Computed properties of Sn4C3Ge (P-4m2)

This crystal was built from Si4C3Ge (P-4m2; itself made from SiC by substitution) by replacing Si by Sn.

How was it computed?
VASP relaxed the cell in PBEsol, with PBE PAW potentials (C, Ge_d, Sn_d), a 520 eV cutoff, Gaussian smearing of 0.1 eV. A copy was also relaxed with the machine-learned potential PET-OMAD-S.

Computing times, on virtual CPUs of a shared server
Method | k-points | One run
PBEsol (VASP) | 10×10×4 | 4 min on 1 CPU
r2SCAN (VASP) | 10×10×4 | 5.9 min on 1 CPU
PET-OMAD-S | n/a | under 1 s on 1 CPU
One run is the wall time to compute the 8-atom cell from scratch, at fixed geometry with those k-points, plus any analysis of its bands, orbitals and charges, which differs between methods.

The density of states is a broadened average over interpolated bands, and can be 20% or more from the value at the Fermi level itself. The formation energy's elemental references include diamond-cubic C.

What does the calculation predict?
Property | Method and value
Formation energy (eV/atom) | PBEsol gives 0.734, PET-OMAD-S gives 0.694
Volume per atom (Å³) | PBEsol gives 18.58, PET-OMAD-S gives 18.55
Bulk modulus (GPa) | PET-OMAD-S gives 99
Density of states at E_F (states/eV per atom) | PBEsol gives 0.18

It has no band gap in PBEsol, and the states at the Fermi level are mainly Ge p and Sn p.

What is known of its stability?
At 0 K, PET-OMAD-S finds no imaginary vibration in a supercell of 32 atoms. In PBEsol it is unstable against its elements.

Where are the atoms?
Tetragonal, P-4m2 (No. 115), with a = 3.713 Å, c = 10.784 Å
C 2f (1/2, 1/2, 0.2757), 1d (0, 0, 1/2)
Sn 2g (0, 1/2, 0.3876), 2g (1/2, 0, 0.1626)
Ge 1a (0, 0, 0)